Relaxed structures: Hf5S2Se8

The S and Se atoms of Hf5S2Se8 were arranged in different patterns on the sites that they share. All patterns used one cell of 15 atoms with 10 of these sites, and the atoms and the lattice relaxed.

Hf5S2Se8 (P-3m1), P-3m1 order with 20% unlike pairs, relaxed in PBE+D3(BJ) (VASP):
{"group": "P-3m1", "cell": {"a": 3.694, "c": 30.069}, "sites": [["Hf", "1b", 0, 0, 0.5], ["Hf", "2c", 0, 0, 0.1013], ["Hf", "2c", 0, 0, 0.3048], ["S", "2d", "1/3", "2/3", 0.3508], ["Se", "2d", "1/3", "2/3", 0.1542], ["Se", "2d", "1/3", "2/3", 0.5529], ["Se", "2d", "1/3", "2/3", 0.7489], ["Se", "2d", "1/3", "2/3", 0.9517]]}

Hf5S2Se8 (P-3m1), P-3m1 order with 10% unlike pairs, relaxed in PBE+D3(BJ) (VASP):
{"group": "P-3m1", "cell": {"a": 3.694, "c": 30.058}, "sites": [["Hf", "1b", 0, 0, 0.5], ["Hf", "2c", 0, 0, 0.0937], ["Hf", "2c", 0, 0, 0.2974], ["S", "2d", "1/3", "2/3", 0.9523], ["Se", "2d", "1/3", "2/3", 0.1475], ["Se", "2d", "1/3", "2/3", 0.3504], ["Se", "2d", "1/3", "2/3", 0.553], ["Se", "2d", "1/3", "2/3", 0.7556]]}
